Relaxed structures: SnPtSSe3

Shear strain was applied to SnPtSSe3 between [0001] and [11-20]. The strain is the decrease of the right angle between them, in hundredths of a radian. Only the atoms relaxed in the strained cells.

SnPtSSe3 (P3m1), +0.75% shear strain between [0001] and [11-20], relaxed in r2SCAN+D3(BJ) (VASP):
6
Lattice="0.0073 1.8614 -3.2241 0.0073 1.8614 3.2241 11.4509 0.0411 0" pbc="T T T"
Se 4.539 1.886 -1.074
Se 9.808 1.906 -1.075
Se 1.581 3.719 0
S 6.984 3.739 0.001
Pt 5.817 1.882 1.075
Sn 11.408 1.902 1.074

SnPtSSe3 (P3m1), +0.75% shear strain between [0001] and [11-20], relaxed in rev-vdW-DF2 (VASP):
6
Lattice="0.0071 1.883 -3.2615 0.0071 1.883 3.2615 11.0793 0.0415 0" pbc="T T T"
Se 4.349 1.908 -1.087
Se 9.415 1.926 -1.087
Se 1.613 3.764 0
S 6.789 3.783 0
Pt 5.628 1.904 1.087
Sn 11.04 1.924 1.087

SnPtSSe3 (P3m1), +1.5% shear strain between [0001] and [11-20], relaxed in r2SCAN+D3(BJ) (VASP):
6
Lattice="0.0146 1.8614 -3.2241 0.0146 1.8614 3.2241 11.4509 0.0821 0" pbc="T T T"
Se 4.548 1.912 -1.074
Se 9.813 1.949 -1.075
Se 1.594 3.715 0
S 7 3.757 0.001
Pt 5.826 1.903 1.075
Sn 11.414 1.942 1.074

SnPtSSe3 (P3m1), +1.5% shear strain between [0001] and [11-20], relaxed in rev-vdW-DF2 (VASP):
6
Lattice="0.0141 1.883 -3.2615 0.0141 1.883 3.2615 11.0793 0.0831 0" pbc="T T T"
Se 4.356 1.933 -1.087
Se 9.422 1.969 -1.088
Se 1.627 3.763 0
S 6.803 3.8 0
Pt 5.636 1.925 1.087
Sn 11.047 1.966 1.087

SnPtSSe3 (P3m1), +2.25% shear strain between [0001] and [11-20], relaxed in r2SCAN+D3(BJ) (VASP):
6
Lattice="0.0219 1.8614 -3.2241 0.0219 1.8614 3.2241 11.4509 0.1232 0" pbc="T T T"
Se 4.555 1.938 -1.075
Se 9.821 1.992 -1.075
Se 1.608 3.711 0.001
S 7.014 3.774 0
Pt 5.833 1.925 1.075
Sn 11.422 1.983 1.074

SnPtSSe3 (P3m1), +2.25% shear strain between [0001] and [11-20], relaxed in rev-vdW-DF2 (VASP):
6
Lattice="0.0212 1.883 -3.2615 0.0212 1.883 3.2615 11.0793 0.1246 0" pbc="T T T"
Se 4.364 1.958 -1.087
Se 9.429 2.012 -1.088
Se 1.64 3.761 0.001
S 6.817 3.816 0
Pt 5.643 1.945 1.087
Sn 11.053 2.007 1.087
